Relaxed structures: Pb4S2SeTe

Films of Pb4S2SeTe with (100) faces were cut to different thicknesses. Each has the bulk's composition, and bare surfaces. Indices refer to the conventional cell of the ordered crystal (C2/m). On the hexagonal axes of the simpler crystal in which Se and Te aren't told apart, (100) is of the type {0001}. The in-plane lattice was held at the bulk's, and all atoms relaxed.

Pb4S2SeTe (C2/m), relaxed in r2SCAN (VASP):
{"group": "C2/m", "cell": {"a": 14.454, "b": 4.36, "c": 7.543, "beta": 99.93}, "sites": [["Pb", "4i", 0.1303, 0.5, 0.3867], ["Pb", "4i", 0.137, 0, 0.8695], ["S", "4i", 0.2443, 0, 0.2485], ["Se", "2c", 0, 0, 0.5], ["Te", "2b", 0, 0.5, 0]]}

Pb4S2SeTe (C2/m), relaxed in PBEsol (VASP):
{"group": "C2/m", "cell": {"a": 14.271, "b": 4.304, "c": 7.445, "beta": 99.93}, "sites": [["Pb", "4i", 0.1308, 0.5, 0.3874], ["Pb", "4i", 0.1373, 0, 0.8689], ["S", "4i", 0.2437, 0, 0.2482], ["Se", "2c", 0, 0, 0.5], ["Te", "2b", 0, 0.5, 0]]}

Pb4S2SeTe (C2/m), relaxed in revTPSS (VASP):
{"group": "C2/m", "cell": {"a": 14.36, "b": 4.337, "c": 7.496, "beta": 99.92}, "sites": [["Pb", "4i", 0.1307, 0.5, 0.3878], ["Pb", "4i", 0.1375, 0, 0.8687], ["S", "4i", 0.2434, 0, 0.2481], ["Se", "2c", 0, 0, 0.5], ["Te", "2b", 0, 0.5, 0]]}

The (100) surface of Pb4S2SeTe (C2/m), 7.0 Å film, relaxed in r2SCAN (VASP):
8
Lattice="4.36 0 0 0 7.5433 0 0 0 19.8503" pbc="T T F"
S 2.18 2.558 6.714
Pb 2.18 0.284 7.834
Pb 0 3.835 8.096
Te 0 1.248 9.925
Se 2.18 5.019 9.925
Pb 0 6.203 11.754
Pb 2.18 2.211 12.016
S 2.18 7.48 13.136

The (100) surface of Pb4S2SeTe (C2/m), 7.0 Å film, relaxed in PBEsol (VASP):
8
Lattice="4.3041 0 0 0 7.445 0 0 0 19.8503" pbc="T T F"
S 2.152 2.467 6.756
Pb 2.152 0.177 7.912
Pb 0 3.745 8.07
Te 0 1.231 9.925
Se 2.152 4.954 9.925
Pb 0 6.162 11.78
Pb 2.152 2.285 11.938
S 2.152 7.44 13.094

The (100) surface of Pb4S2SeTe (C2/m), 14.1 Å film, relaxed in r2SCAN (VASP):
16
Lattice="4.36 0 0 0 7.5433 0 0 0 26.8787" pbc="T T F"
S 2.18 2.675 6.421
Pb 2.18 0.353 7.641
Pb 0 3.775 7.761
Te 0 1.243 9.58
Se 2.18 5.012 9.999
Pb 0 6.094 11.635
Pb 2.18 2.729 11.818
S 0 3.752 13.331
S 2.18 7.534 13.547
Pb 0 1.013 15.06
Pb 2.18 5.192 15.244
Se 0 6.274 16.88
Te 2.18 2.5 17.298
Pb 2.18 7.511 19.118
Pb 0 3.39 19.237
S 0 1.068 20.458

The (100) surface of Pb4S2SeTe (C2/m), 14.1 Å film, relaxed in PBEsol (VASP):
16
Lattice="4.3041 0 0 0 7.445 0 0 0 26.8787" pbc="T T F"
S 2.152 2.53 6.58
Pb 2.152 0.255 7.894
Pb 0 3.678 7.877
Te 0 1.237 9.799
Se 2.152 4.933 10.005
Pb 0 6.003 11.672
Pb 2.152 2.683 11.897
S 2.152 0.006 13.422
S 0 3.688 13.456
Pb 0 1.011 14.982
Pb 2.152 5.136 15.207
Se 0 6.205 16.874
Te 2.152 2.457 17.08
Pb 2.152 0.015 19.002
Pb 0 3.439 18.985
S 0 1.164 20.298

The (100) surface of Pb4S2SeTe (C2/m), 21.1 Å film, relaxed in r2SCAN (VASP):
24
Lattice="4.36 0 0 0 7.5433 0 0 0 33.9071" pbc="T T F"
S 2.18 2.699 6.451
Pb 2.18 0.387 7.64
Pb 0 3.833 7.804
Te 0 1.271 9.602
Se 2.18 4.996 9.976
Pb 0 6.192 11.644
Pb 2.18 2.747 11.76
S 0 3.778 13.376
S 2.18 7.485 13.4
Pb 0 1.161 14.987
Pb 2.18 5.136 15.109
Te 2.18 2.495 16.954
Se 0 6.267 16.954
Pb 2.18 7.397 18.799
Pb 0 3.829 18.92
S 0 1.212 20.531
S 2.18 5.048 20.507
Pb 2.18 2.243 22.147
Pb 0 6.342 22.263
Se 2.18 7.537 23.931
Te 0 3.719 24.305
Pb 0 1.157 26.104
Pb 2.18 4.603 26.267
S 2.18 2.292 27.456

The (100) surface of Pb4S2SeTe (C2/m), 21.1 Å film, relaxed in PBEsol (VASP):
24
Lattice="4.3041 0 0 0 7.445 0 0 0 33.9071" pbc="T T F"
S 2.152 2.588 6.618
Pb 2.152 0.308 7.871
Pb 0 3.757 7.934
Te 0 1.267 9.801
Se 2.152 4.935 10.031
Pb 0 6.101 11.715
Pb 2.152 2.693 11.862
S 2.152 7.419 13.398
S 0 3.723 13.486
Pb 0 1.142 15.008
Pb 2.152 5.064 15.128
Te 2.152 2.463 16.954
Se 0 6.185 16.954
Pb 2.152 7.306 18.779
Pb 0 3.783 18.899
S 0 1.202 20.422
S 2.152 4.951 20.509
Pb 2.152 2.232 22.045
Pb 0 6.269 22.192
Se 2.152 7.435 23.876
Te 0 3.658 24.106
Pb 0 1.168 25.973
Pb 2.152 4.617 26.036
S 2.152 2.337 27.289

The (100) surface of Pb4S2SeTe (C2/m), 21.1 Å film, relaxed in revTPSS (VASP):
24
Lattice="4.3368 0 0 0 7.4955 0 0 0 33.9071" pbc="T T F"
S 2.168 2.612 6.534
Pb 2.168 0.32 7.796
Pb 0 3.779 7.878
Te 0 1.274 9.746
Se 2.168 4.954 9.989
Pb 0 6.126 11.687
Pb 2.168 2.703 11.831
S 2.168 7.464 13.369
S 0 3.748 13.466
Pb 0 1.143 14.995
Pb 2.168 5.098 15.115
Te 2.168 2.479 16.954
Se 0 6.227 16.954
Pb 2.168 7.356 18.792
Pb 0 3.816 18.912
S 0 1.21 20.441
S 2.168 4.99 20.538
Pb 2.168 2.256 22.076
Pb 0 6.328 22.22
Se 2.168 0.004 23.918
Te 0 3.685 24.161
Pb 0 1.18 26.029
Pb 2.168 4.638 26.111
S 2.168 2.346 27.373
